Relaxed structures: ScNbN2O

A uniaxial stress strained ScNbN2O along [010]. Positive strain is tensile. Indices refer to the conventional cell of the ordered crystal (Cmmm). On the tetragonal axes of the simpler crystal in which Sc and Nb aren't told apart, [010] is of the type <001>. The atoms and the rest of the lattice relaxed, so that the only stress is the imposed one.

ScNbN2O (Cmmm), relaxed in PBE (VASP):
{"group": "Cmmm", "cell": {"a": 5.509, "b": 10.636, "c": 5.634}, "sites": [["N", "8m", 0.25, 0.25, 0.2667], ["Nb", "4j", 0, 0.1819, 0.5], ["O", "2b", 0, 0.5, 0], ["O", "2d", 0, 0, 0.5], ["Sc", "4i", 0, 0.3239, 0]]}

ScNbN2O (Cmmm), -1% uniaxial strain along [010], relaxed in PBE (VASP):
{"group": "Cmmm", "cell": {"a": 5.53, "b": 10.53, "c": 5.655}, "sites": [["N", "8m", 0.25, 0.25, 0.2668], ["Nb", "4j", 0, 0.1829, 0.5], ["O", "2b", 0, 0.5, 0], ["O", "2d", 0, 0, 0.5], ["Sc", "4i", 0, 0.3226, 0]]}

ScNbN2O (Cmmm), +1% uniaxial strain along [010], relaxed in PBE (VASP):
{"group": "Cmmm", "cell": {"a": 5.489, "b": 10.743, "c": 5.613}, "sites": [["N", "8m", 0.25, 0.25, 0.2666], ["Nb", "4j", 0, 0.181, 0.5], ["O", "2b", 0, 0.5, 0], ["O", "2d", 0, 0, 0.5], ["Sc", "4i", 0, 0.3252, 0]]}

ScNbN2O (Cmmm), +2% uniaxial strain along [010], relaxed in PBE (VASP):
{"group": "Cmmm", "cell": {"a": 5.469, "b": 10.849, "c": 5.593}, "sites": [["N", "8m", 0.25, 0.25, 0.2665], ["Nb", "4j", 0, 0.1801, 0.5], ["O", "2b", 0, 0.5, 0], ["O", "2d", 0, 0, 0.5], ["Sc", "4i", 0, 0.3264, 0]]}

ScNbN2O (Cmmm), +2% uniaxial strain along [010], other dimensions held, relaxed in PBE (VASP):
{"group": "Cmmm", "cell": {"a": 5.509, "b": 10.849, "c": 5.634}, "sites": [["N", "8m", 0.25, 0.25, 0.2672], ["Nb", "4j", 0, 0.1807, 0.5], ["O", "2b", 0, 0.5, 0], ["O", "2d", 0, 0, 0.5], ["Sc", "4i", 0, 0.326, 0]]}
